Relaxed structures: Hf2GaAl

Biaxial strain was applied to Hf2GaAl in the (010) plane. Positive strain is tensile. Indices refer to the conventional cell of the ordered crystal (Cmmm). On the tetragonal axes of the simpler crystal in which Al and Ga aren't told apart, (010) is of the type {001}. The atoms and the rest of the lattice relaxed, so that the only stress is the imposed one.

Hf2GaAl (Cmmm), unstable to distortion according to a learned potential, relaxed in LDA (GPAW):
{"group": "Cmmm", "cell": {"a": 5.885, "b": 8.057, "c": 2.954}, "sites": [["Al", "2b", 0, 0.5, 0], ["Ga", "2a", 0, 0, 0], ["Hf", "4f", 0.25, 0.25, 0.5]]}

Hf2GaAl (Cmmm), -1% biaxial strain in the (010) plane, relaxed in PBE (VASP):
{"group": "Cmmm", "cell": {"a": 5.949, "b": 8.308, "c": 2.983}, "sites": [["Al", "2b", 0, 0.5, 0], ["Ga", "2a", 0, 0, 0], ["Hf", "4f", 0.25, 0.25, 0.5]]}

Hf2GaAl (Cmmm), -1% biaxial strain in the (010) plane, relaxed in LDA (GPAW):
{"group": "Cmmm", "cell": {"a": 5.825, "b": 8.145, "c": 2.925}, "sites": [["Al", "2b", 0, 0.5, 0], ["Ga", "2a", 0, 0, 0], ["Hf", "4f", 0.25, 0.25, 0.5]]}

Hf2GaAl (Cmmm), +1% biaxial strain in the (010) plane, relaxed in PBE (VASP):
{"group": "Cmmm", "cell": {"a": 6.069, "b": 8.135, "c": 3.044}, "sites": [["Al", "2b", 0, 0.5, 0], ["Ga", "2a", 0, 0, 0], ["Hf", "4f", 0.25, 0.25, 0.5]]}

Hf2GaAl (Cmmm), +1% biaxial strain in the (010) plane, relaxed in LDA (GPAW):
{"group": "Cmmm", "cell": {"a": 5.943, "b": 7.971, "c": 2.984}, "sites": [["Al", "2b", 0, 0.5, 0], ["Ga", "2a", 0, 0, 0], ["Hf", "4f", 0.25, 0.25, 0.5]]}

Hf2GaAl (Cmmm), +2% biaxial strain in the (010) plane, relaxed in PBE (VASP):
{"group": "Cmmm", "cell": {"a": 6.129, "b": 8.056, "c": 3.074}, "sites": [["Al", "2b", 0, 0.5, 0], ["Ga", "2a", 0, 0, 0], ["Hf", "4f", 0.25, 0.25, 0.5]]}

Hf2GaAl (Cmmm), +2% biaxial strain in the (010) plane, relaxed in LDA (GPAW):
{"group": "Cmmm", "cell": {"a": 6.002, "b": 7.892, "c": 3.013}, "sites": [["Al", "2b", 0, 0.5, 0], ["Ga", "2a", 0, 0, 0], ["Hf", "4f", 0.25, 0.25, 0.5]]}

Hf2GaAl (Cmmm), +2% biaxial strain in the (010) plane, other dimensions held, relaxed in PBE (VASP):
{"group": "Cmmm", "cell": {"a": 6.129, "b": 8.227, "c": 3.074}, "sites": [["Al", "2b", 0, 0.5, 0], ["Ga", "2a", 0, 0, 0], ["Hf", "4f", 0.25, 0.25, 0.5]]}

Hf2GaAl (Cmmm), +2% biaxial strain in the (010) plane, other dimensions held, relaxed in LDA (GPAW):
{"group": "Cmmm", "cell": {"a": 6.002, "b": 8.058, "c": 3.013}, "sites": [["Al", "2b", 0, 0.5, 0], ["Ga", "2a", 0, 0, 0], ["Hf", "4f", 0.25, 0.25, 0.5]]}
